Relaxed structures: RuGe

In RuGe, every Ru atom was replaced by Mo or Ir. Each began in the structure of RuGe, and the atoms and the lattice relaxed within its symmetry.

MoGe (Pnma), relaxed in r2SCAN (VASP):
{"group": "Pnma", "cell": {"a": 6.012, "b": 3.249, "c": 6.605}, "sites": [["Ge", "4c", 0.1696, 0.25, 0.4379], ["Mo", "4c", 0.0067, 0.25, 0.8281]]}

MoGe (Pnma), relaxed in PBEsol (GPAW):
{"group": "Pnma", "cell": {"a": 5.996, "b": 3.198, "c": 6.595}, "sites": [["Ge", "4c", 0.1715, 0.25, 0.4394], ["Mo", "4c", 0.0065, 0.25, 0.8267]]}
